Computed properties of Zn3CdO2Se2 (C2)

This crystal was derived from Cd2OS (I-42d) by replacing 75% of the Cd by Zn in an ordered pattern, then replacing S by Se.

The geometry is from r2SCAN (our DFT code, 500 eV cutoff) under symmetry constraints. Single-point runs followed with the hybrid HSE06 (our DFT code) and PBEsol+U (VASP; U = 7.5 eV on Zn d). Values from PBEsol (our DFT code) follow a separate relaxation.

Computing times, on virtual CPUs of a shared AMD EPYC server
Method | k-points | One run
r2SCAN (our DFT code) | 7×7×7 | 2.5 min on 1 CPU
PBEsol (our DFT code) | 7×7×7 | 1.9 min on 1 CPU
PBEsol+U (VASP) | 7×7×7 | not given
r2SCAN+D3(BJ)-ATM (our DFT code) | 7×7×7 | 1.7 min on 1 CPU
mTASK (VASP) | 7×7×7 | not given
HSE06 (our DFT code) | 4×4×4 | 1.8 min on 2 CPUs
One run is the wall time to compute the 8-atom cell from scratch, at fixed geometry with those k-points, plus any analysis of its bands, orbitals and charges, which differs between methods.

The crystal is monoclinic (C2). Its primitive cell in extended XYZ format, in Å:
8
Lattice="-4.111 -4.6946 -0.0019 -4.1993 0.9232 4.7919 2.0702 3.7684 -4.7919" pbc="T T T"
O -3.115 -1.477 -1.053
O -4.134 0.889 4.646
Se -3.251 1.482 1.168
Se -4.143 -1.752 2.424
Zn -4.292 -0.563 0.253
Zn -5.365 -0.623 4.192
Zn 0.152 1.453 -1.452
Cd -2.926 -0.379 -2.997

Zn has 2 O at 1.98 to 2.00 and 2 Se at 2.43 to 2.48 Å; Cd has 2 O at 2.24 and 2 Se at 2.62 Å.

Property | Method and value
Band gap (eV) | r2SCAN gives 0.84, HSE06 gives 1.44, PBEsol gives 0.32, PBEsol+U gives 0.50
Formation energy (eV/atom) | r2SCAN gives −1.085, PBEsol gives −0.924
Volume per atom (Å³) | r2SCAN gives 17.54, PBEsol gives 17.32
Bulk modulus (GPa) | PBEsol gives 90
Harmonic-mean electron mass (m_e) | r2SCAN gives 0.113, PBEsol gives 0.064
Harmonic-mean hole mass (m_e) | r2SCAN gives 1.90, PBEsol gives 1.94
Shear modulus (GPa) | PBEsol gives 26
Debye temperature from elasticity (K) | PBEsol gives 272

In r2SCAN the gap is nearly direct; the valence edge is mainly Se p.

At 0 K, r2SCAN finds no imaginary vibration at the zone centre.